Relaxed structures: TiO

Films of TiO with (100) faces were cut to different thicknesses. Each has the bulk's composition, and bare surfaces. The in-plane lattice was held at the bulk's, and all atoms relaxed.

TiO (C2/m), relaxed in PBEsol (Quantum ESPRESSO):
{"group": "C2/m", "cell": {"a": 9.201, "b": 4.119, "c": 5.755, "beta": 107.35}, "sites": [["O", "2b", 0, 0.5, 0], ["O", "4i", 0.1693, 0, 0.3418], ["O", "4i", 0.1695, 0, 0.8318], ["Ti", "2c", 0, 0, 0.5], ["Ti", "4i", 0.1521, 0.5, 0.324], ["Ti", "4i", 0.1649, 0.5, 0.8304]]}

The (100) surface of TiO (C2/m), 7.9 Å film, relaxed in PBEsol (Quantum ESPRESSO):
18
Lattice="4.1193 0 0 0 5.7553 0 0 0 19.1253" pbc="T T F"
O 0 1.505 6.56
O 0 4.383 6.612
Ti 2.06 1.505 6.651
Ti 2.06 4.383 6.756
Ti 0 0.044 8.084
Ti 0 2.966 8.083
O 2.06 0.07 8.163
O 2.06 2.94 8.162
Ti 2.06 1.505 9.563
O 0 4.382 9.563
Ti 0 0.044 11.042
O 2.06 0.07 10.963
O 2.06 2.94 10.963
Ti 0 2.965 11.042
Ti 2.06 4.382 12.37
Ti 2.06 1.505 12.474
O 0 4.382 12.514
O 0 1.505 12.565

The (100) surface of TiO (C2/m), 12.3 Å film, relaxed in PBEsol (Quantum ESPRESSO):
28
Lattice="4.1193 0 0 0 5.7553 0 0 0 23.5238" pbc="T T F"
O 0 1.516 6.548
O 0 4.391 6.615
Ti 2.06 1.518 6.685
Ti 2.06 4.387 6.769
Ti 0 0.073 8.065
Ti 0 2.964 8.075
O 2.06 0.065 8.177
O 2.06 2.962 8.187
O 0 4.381 9.537
Ti 2.06 1.508 9.556
Ti 0 0.03 10.893
O 2.06 2.946 11.03
Ti 0 2.996 11.03
O 2.06 0.155 11.087
O 0 1.482 12.437
O 0 4.446 12.494
Ti 2.06 4.396 12.494
Ti 2.06 1.607 12.631
Ti 0 0.129 13.968
O 2.06 3.011 13.987
O 0 1.572 15.347
O 0 4.43 15.337
Ti 2.06 4.428 15.449
Ti 2.06 1.564 15.459
Ti 0 0.118 16.839
Ti 0 3.005 16.755
O 2.06 3.002 16.908
O 2.06 0.121 16.976

The (100) surface of TiO (C2/m), 16.7 Å film, relaxed in PBEsol (Quantum ESPRESSO):
38
Lattice="4.1193 0 0 0 5.7553 0 0 0 27.9224" pbc="T T F"
O 0 1.513 6.548
O 0 4.384 6.616
Ti 2.06 1.514 6.687
Ti 2.06 4.38 6.764
Ti 0 0.07 8.062
Ti 0 2.958 8.078
O 2.06 0.056 8.172
O 2.06 2.961 8.183
Ti 2.06 1.503 9.54
O 0 4.38 9.534
Ti 0 0.024 10.901
O 2.06 2.927 11.042
Ti 0 2.995 11.021
O 2.06 0.163 11.075
O 0 1.495 12.444
O 0 4.432 12.504
Ti 2.06 4.418 12.479
Ti 2.06 1.578 12.637
Ti 0 0.132 13.961
O 2.06 3.01 13.961
Ti 2.06 4.441 15.286
O 0 1.587 15.418
Ti 2.06 1.601 15.443
O 0 4.524 15.478
O 2.06 0.101 16.848
Ti 0 3.025 16.901
O 2.06 3.093 16.881
Ti 0 0.24 17.022
O 0 1.64 18.388
Ti 2.06 4.516 18.382
O 2.06 3.058 19.739
O 2.06 0.208 19.75
Ti 0 3.062 19.844
Ti 0 0.194 19.861
Ti 2.06 1.64 21.158
Ti 2.06 4.505 21.236
O 0 1.635 21.307
O 0 4.507 21.375
